Relaxed structures: Ca3GeO

In Ca3GeO, one Ge atom in 8 was replaced by As or Sb. All runs used one cell of 40 atoms, in which the atoms and the lattice relaxed.

Ca3GeO (Pm-3m), relaxed in r2SCAN+rVV10+SOC:
{"group": "Pm-3m", "cell": {"a": 4.688}, "sites": [["Ca", "3c", 0, 0.5, 0.5], ["Ge", "1a", 0, 0, 0], ["O", "1b", 0.5, 0.5, 0.5]]}

As substituting for Ge in Ca3GeO (Pm-3m), 1 in 8, relaxed in r2SCAN:
{"group": "Pm-3m", "cell": {"a": 9.397}, "sites": [["As", "1a", 0, 0, 0], ["Ca", "12i", 0, 0.2522, 0.2522], ["Ca", "12j", 0.2502, 0.2502, 0.5], ["Ge", "1b", 0.5, 0.5, 0.5], ["Ge", "3c", 0, 0.5, 0.5], ["Ge", "3d", 0, 0, 0.5], ["O", "8g", 0.2492, 0.2492, 0.2492]]}

As substituting for Ge in Ca3GeO (Pm-3m), 1 in 8, relaxed in PBEsol:
{"group": "Pm-3m", "cell": {"a": 9.33}, "sites": [["As", "1a", 0, 0, 0], ["Ca", "12i", 0, 0.252, 0.252], ["Ca", "12j", 0.2502, 0.2502, 0.5], ["Ge", "1b", 0.5, 0.5, 0.5], ["Ge", "3c", 0, 0.5, 0.5], ["Ge", "3d", 0, 0, 0.5], ["O", "8g", 0.2493, 0.2493, 0.2493]]}

Sb substituting for Ge in Ca3GeO (Pm-3m), 1 in 8, relaxed in r2SCAN:
{"group": "Pm-3m", "cell": {"a": 9.426}, "sites": [["Ca", "12i", 0, 0.2545, 0.2545], ["Ca", "12j", 0.2507, 0.2507, 0.5], ["Ge", "1b", 0.5, 0.5, 0.5], ["Ge", "3c", 0, 0.5, 0.5], ["Ge", "3d", 0, 0, 0.5], ["O", "8g", 0.2501, 0.2501, 0.2501], ["Sb", "1a", 0, 0, 0]]}

Sb substituting for Ge in Ca3GeO (Pm-3m), 1 in 8, relaxed in PBEsol:
{"group": "Pm-3m", "cell": {"a": 9.358}, "sites": [["Ca", "12i", 0, 0.2544, 0.2544], ["Ca", "12j", 0.2507, 0.2507, 0.5], ["Ge", "1b", 0.5, 0.5, 0.5], ["Ge", "3c", 0, 0.5, 0.5], ["Ge", "3d", 0, 0, 0.5], ["O", "8g", 0.25, 0.25, 0.25], ["Sb", "1a", 0, 0, 0]]}

Sb substituting for Ge in Ca3GeO (Pm-3m), 1 in 8, relaxed in r2SCAN+rVV10+SOC:
{"group": "Pm-3m", "cell": {"a": 9.393}, "sites": [["Ca", "12i", 0, 0.2545, 0.2545], ["Ca", "12j", 0.2507, 0.2507, 0.5], ["Ge", "1b", 0.5, 0.5, 0.5], ["Ge", "3c", 0, 0.5, 0.5], ["Ge", "3d", 0, 0, 0.5], ["O", "8g", 0.25, 0.25, 0.25], ["Sb", "1a", 0, 0, 0]]}
